Relaxed structures: Mn2Ga2Ge

One point defect at a time was put into Mn2Ga2Ge: Ge-on-Mn antisite; Ge interstitial. The perfect cell has 30 atoms. Its lattice was held, and the atoms relaxed.

A neutral Ge-on-Mn antisite in Mn2Ga2Ge (P-3m1), 30-atom cell, spin-polarized, relaxed in r2SCAN:
{"group": "P31m", "cell": {"a": 7.204, "c": 10.181}, "sites": [["Ga", "1a", 0, 0, 0.3205], ["Ga", "1a", 0, 0, 0.7921], ["Ga", "2b", "1/3", "2/3", 0.3109], ["Ga", "2b", "1/3", "2/3", 0.8063], ["Ga", "3c", 0, 0.3297, 0.6918], ["Ga", "3c", 0, 0.3483, 0.1919], ["Ge", "1a", 0, 0, 0.0825], ["Ge", "3c", 0, 0.6328, 0.9758], ["Ge", "3c", 0, 0.6667, 0.5135], ["Mn", "1a", 0, 0, 0.5512], ["Mn", "2b", "1/3", "2/3", 0.0577], ["Mn", "2b", "1/3", "2/3", 0.559], ["Mn", "3c", 0, 0.2919, 0.9463], ["Mn", "3c", 0, 0.3346, 0.4427]]}

A neutral Ge-on-Mn antisite in Mn2Ga2Ge (P-3m1), 30-atom cell, spin-polarized, relaxed in PBEsol:
{"group": "P31m", "cell": {"a": 7.072, "c": 9.964}, "sites": [["Ga", "1a", 0, 0, 0.3179], ["Ga", "1a", 0, 0, 0.7943], ["Ga", "2b", "1/3", "2/3", 0.3123], ["Ga", "2b", "1/3", "2/3", 0.8093], ["Ga", "3c", 0, 0.3326, 0.6917], ["Ga", "3c", 0, 0.3561, 0.1917], ["Ge", "1a", 0, 0, 0.0762], ["Ge", "3c", 0, 0.6327, 0.9828], ["Ge", "3c", 0, 0.6646, 0.5044], ["Mn", "1a", 0, 0, 0.5524], ["Mn", "2b", "1/3", "2/3", 0.06], ["Mn", "2b", "1/3", "2/3", 0.5583], ["Mn", "3c", 0, 0.2938, 0.9448], ["Mn", "3c", 0, 0.3312, 0.4444]]}

A neutral Ge interstitial in Mn2Ga2Ge (P-3m1), 30-atom cell, spin-polarized, relaxed in r2SCAN:
31
Lattice="6.2393 3.6022 0 6.2393 -3.6022 0 0 0 -10.1812" pbc="T T T"
Mn 6.091 -1.217 -9.525
Mn 1.841 -1.057 -9.514
Mn 10.345 -1.055 -9.525
Ga 3.846 -2.214 -8.211
Ga 8.334 -2.158 -8.221
Ga 6.041 1.076 -8.221
Ga 6.073 -3.5 -8.009
Ge 1.951 -1.12 -6.889
Ga 6.094 -1.081 -6.869
Ga 10.227 -1.125 -6.869
Mn 4.034 -2.323 -5.589
Mn 8.17 -2.334 -5.602
Mn 6.112 1.305 -5.602
Ge 6.089 -3.509 -4.694
Ge 4.038 0.091 -4.718
Ge 8.185 0.069 -4.718
Mn 1.939 -1.113 -4.472
Mn 6.105 -1.117 -4.416
Mn 10.264 -1.117 -4.416
Ga 4.037 -2.324 -3.04
Ga 8.158 -2.326 -3.043
Ga 6.099 1.312 -3.043
Ga 1.98 -1.137 -1.929
Ga 6.1 -1.057 -1.915
Ga 10.21 -1.142 -1.915
Ge 6.091 -3.51 -0.479
Mn 3.977 -2.289 -0.52
Mn 8.205 -2.301 -0.521
Mn 6.101 1.259 -0.521
Ge 4.018 0.095 -0.112
Ge 8.172 0.085 -0.112

A neutral Ge interstitial in Mn2Ga2Ge (P-3m1), 30-atom cell, spin-polarized, relaxed in PBEsol:
31
Lattice="6.125 3.5362 0 6.125 -3.5362 0 0 0 -9.9638" pbc="T T T"
Mn 5.979 -1.202 -9.31
Mn 1.791 -1.028 -9.289
Mn 10.161 -1.031 -9.31
Ga 3.766 -2.168 -8.023
Ga 8.19 -2.112 -8.027
Ga 5.929 1.045 -8.027
Ga 5.961 -3.436 -7.865
Ge 1.915 -1.1 -6.744
Ga 5.991 -1.064 -6.729
Ga 10.047 -1.11 -6.729
Mn 3.953 -2.276 -5.462
Mn 8.028 -2.293 -5.469
Mn 6.005 1.276 -5.469
Ge 5.976 -3.444 -4.718
Ge 3.966 0.09 -4.719
Ge 8.035 0.066 -4.719
Mn 1.905 -1.094 -4.376
Mn 5.993 -1.096 -4.321
Mn 10.076 -1.097 -4.321
Ga 3.974 -2.288 -2.987
Ga 7.995 -2.296 -2.991
Ga 5.992 1.307 -2.991
Ga 1.971 -1.132 -1.85
Ga 9.996 -1.136 -1.842
Ga 5.987 -1.007 -1.842
Ge 5.979 -3.446 -0.51
Mn 8.051 -2.257 -0.493
Mn 3.906 -2.249 -0.491
Mn 5.986 1.239 -0.493
Ge 3.939 0.091 -0.028
Ge 8.021 0.089 -0.028
